LiLu4AlTe8 (F-43m)

LiLu4AlTe8 was built from LiLu4AlSe8 (F-43m; itself made from Lu2CdS4 by substitution) by replacing Se by Te.

The geometry is from PBEsol (GPAW, 550 eV cutoff) under symmetry constraints. Values from the machine-learned potential MACE-MPA-0 follow a separate relaxation.

Computing times, on virtual CPUs of a shared server
Method | k-points | One run
PBEsol (GPAW) | 4×4×4 | 6.2 min on 2 CPUs
revTPSS (VASP) | 4×4×4 | not given
MACE-MPA-0 | n/a | under 1 s on 1 CPU
One run is the wall time to compute the 14-atom cell from scratch, at fixed geometry with those k-points, plus any analysis of its bands, orbitals and charges, which differs between methods.

The crystal is cubic (F-43m). Its primitive cell in extended XYZ format, in Å:
14
Lattice="-6.0388 -4.2701 -4.2701 0 -8.5402 0 -6.0388 -4.2701 4.2701" pbc="T T T"
Li -9.058 -12.81 0
Al 0 0 0
Te -1.544 -6.357 0
Te -4.554 -8.54 -2.1
Te -7.524 -10.641 0
Te -4.554 -8.54 2.1
Te -1.544 -2.183 0
Te -4.495 -4.27 -2.087
Te -7.524 -6.44 0
Te -4.495 -4.27 2.087
Lu -7.478 -8.54 2.035
Lu -4.6 -10.575 0
Lu -7.478 -8.54 -2.035
Lu -4.6 -6.505 0

Li has 4 Te at 2.66 Å; Lu has 6 Te at 2.92 to 3.06 Å; Al has 4 Te at 2.67 Å.

At 0 K, MACE-MPA-0 finds no imaginary vibration at the zone centre.

Formation energy (eV/atom): PBEsol gives −1.067, MACE-MPA-0 gives −1.151
Volume per atom (Å³): PBEsol gives 31.46, MACE-MPA-0 gives 33.14
Bulk modulus (GPa): MACE-MPA-0 gives 32

It has no band gap in PBEsol.